Relaxed structures: Cd3SnTe4

In Cd3SnTe4, every Cd atom was replaced by Zn or Ge. Each began in the structure of Cd3SnTe4, and the atoms and the lattice relaxed within its symmetry.

Cd3SnTe4 (I-42m), relaxed in PBEsol (our DFT code):
{"group": "I-42m", "cell": {"a": 6.656, "c": 13.273}, "sites": [["Cd", "2a", 0, 0, 0], ["Cd", "4d", 0, 0.5, 0.25], ["Sn", "2b", 0, 0, 0.5], ["Te", "8i", 0.2338, 0.2338, 0.8678]]}

Cd3SnTe4 (I-42m), relaxed in PBEsol0 (VASP):
{"group": "I-42m", "cell": {"a": 6.643, "c": 13.235}, "sites": [["Cd", "2a", 0, 0, 0], ["Cd", "4d", 0, 0.5, 0.25], ["Sn", "2b", 0, 0, 0.5], ["Te", "8i", 0.2334, 0.2334, 0.8676]]}

Cd3SnTe4 (I-42m), relaxed in LDA (CP2K):
{"group": "I-42m", "cell": {"a": 6.611, "c": 13.204}, "sites": [["Cd", "2a", 0, 0, 0], ["Cd", "4d", 0, 0.5, 0.25], ["Sn", "2b", 0, 0, 0.5], ["Te", "8i", 0.2345, 0.2345, 0.8681]]}

Zn3SnTe4 (I-42m), relaxed in PBEsol (our DFT code):
{"group": "I-42m", "cell": {"a": 6.348, "c": 12.541}, "sites": [["Sn", "2b", 0, 0, 0.5], ["Te", "8i", 0.2216, 0.2216, 0.8625], ["Zn", "2a", 0, 0, 0], ["Zn", "4d", 0, 0.5, 0.25]]}

Zn3SnTe4 (I-42m), relaxed in PBEsol0 (VASP):
{"group": "I-42m", "cell": {"a": 6.353, "c": 12.497}, "sites": [["Sn", "2b", 0, 0, 0.5], ["Te", "8i", 0.2217, 0.2217, 0.8625], ["Zn", "2a", 0, 0, 0], ["Zn", "4d", 0, 0.5, 0.25]]}

Zn3SnTe4 (I-42m), relaxed in LDA (CP2K):
{"group": "I-42m", "cell": {"a": 6.3, "c": 12.46}, "sites": [["Sn", "2b", 0, 0, 0.5], ["Te", "8i", 0.2219, 0.2219, 0.8626], ["Zn", "2a", 0, 0, 0], ["Zn", "4d", 0, 0.5, 0.25]]}

Ge3SnTe4 (I-42m), unstable to distortion according to a learned potential, relaxed in r2SCAN (our DFT code) (doubtful: it relaxed to a cell whose proportions differ from the given one's by over 8%):
{"group": "I-42m", "cell": {"a": 7.616, "c": 8.792}, "sites": [["Ge", "2a", 0, 0, 0], ["Ge", "4d", 0, 0.5, 0.25], ["Sn", "2b", 0, 0, 0.5], ["Te", "8i", 0.238, 0.238, 0.8562]]}

Ge3SnTe4 (I-42m), unstable to distortion according to a learned potential, relaxed in LDA (CP2K):
{"group": "I-42m", "cell": {"a": 7.585, "c": 7.968}, "sites": [["Ge", "2a", 0, 0, 0], ["Ge", "4d", 0, 0.5, 0.25], ["Sn", "2b", 0, 0, 0.5], ["Te", "8i", 0.2368, 0.2368, 0.8527]]}

Ge3SnTe4 (I-42m), held on the lattice of Cd3SnTe4, relaxed in PBEsol (our DFT code):
{"group": "I-42m", "cell": {"a": 6.654, "c": 13.279}, "sites": [["Ge", "2a", 0, 0, 0], ["Ge", "4d", 0, 0.5, 0.25], ["Sn", "2b", 0, 0, 0.5], ["Te", "8i", 0.2359, 0.2359, 0.8681]]}

Ge3SnTe4 (I-42m), held on the lattice of Cd3SnTe4, relaxed in r2SCAN (our DFT code):
{"group": "I-42m", "cell": {"a": 6.728, "c": 13.402}, "sites": [["Ge", "2a", 0, 0, 0], ["Ge", "4d", 0, 0.5, 0.25], ["Sn", "2b", 0, 0, 0.5], ["Te", "8i", 0.2359, 0.2359, 0.8683]]}

Ge3SnTe4 (I-42m), held on the lattice of Cd3SnTe4, relaxed in LDA (CP2K):
{"group": "I-42m", "cell": {"a": 6.612, "c": 13.199}, "sites": [["Ge", "2a", 0, 0, 0], ["Ge", "4d", 0, 0.5, 0.25], ["Sn", "2b", 0, 0, 0.5], ["Te", "8i", 0.2366, 0.2366, 0.8685]]}
